Ga2Al2As3Sb (C2)

The starting structure is that of GaAs (F-43m), with 1/4 of the As replaced by Sb and 1/2 of the Ga replaced by Al in one ordered arrangement.

We optimised the atoms and lattice with plane-wave PBEsol in VASP, keeping the symmetry. We then ran G0W0@PBE (VASP) and r2SCAN (VASP) on the result. For comparison we relaxed it with the machine-learned potential PET-MAD-S 1.6.

Computing times, on virtual CPUs of a shared server
Method | k-points | One run
PBEsol (VASP) | 5×5×5 | not given
r2SCAN (VASP) | 5×5×5 | not given
HSE06@PBE (GPAW) | 3×3×3 | 1.7 min on 2 CPUs
G0W0@PBE (VASP) | 2×2×2 | not given
PET-MAD-S 1.6 | n/a | under 1 s on 1 CPU
One run is the wall time to compute the 8-atom cell from scratch, at fixed geometry with those k-points, plus any analysis of its bands, orbitals and charges, which differs between methods.

The G0W0@PBE gap is rough, as its k-mesh is coarse.

The crystal is monoclinic (C2). Its primitive cell in fractional coordinates:
a, b, c = 7.084, 7.084, 5.791 Å; α, β, γ = 114.1°, 114.1°, 48.26°
Al 0.0182 0.2426 0.3936
Al 0.7574 0.9818 0.6064
Ga 0.4914 0.7658 0.8669
Ga 0.2342 0.5086 0.1331
As 0.1245 0.8755 0.5
As 0.3749 0.1251 0.248
As 0.8749 0.6251 0.752
Sb 0.6245 0.3755 0

Al has 3 As at 2.46 to 2.48 and 1 Sb at 2.63 Å; Ga has 3 As at 2.45 to 2.48 and 1 Sb at 2.61 Å.

At 0 K, PET-MAD-S 1.6 finds no imaginary vibration in a supercell of 64 atoms.

Property | Method and value
Band gap (eV) | PBEsol gives 0.74, G0W0@PBE gives 1.43, r2SCAN gives 1.23
Formation energy (eV/atom) | PBEsol gives −0.289, PET-MAD-S 1.6 gives −0.437
Volume per atom (Å³) | PBEsol gives 24.24, PET-MAD-S 1.6 gives 24.34
Bulk modulus (GPa) | PET-MAD-S 1.6 gives 63
Harmonic-mean electron mass (m_e) | PBEsol gives 0.073
Harmonic-mean hole mass (m_e) | PBEsol gives 0.13

In PBEsol the gap is direct; the valence edge is mainly As p and Sb p; the conduction edge is mainly As s and Ga s.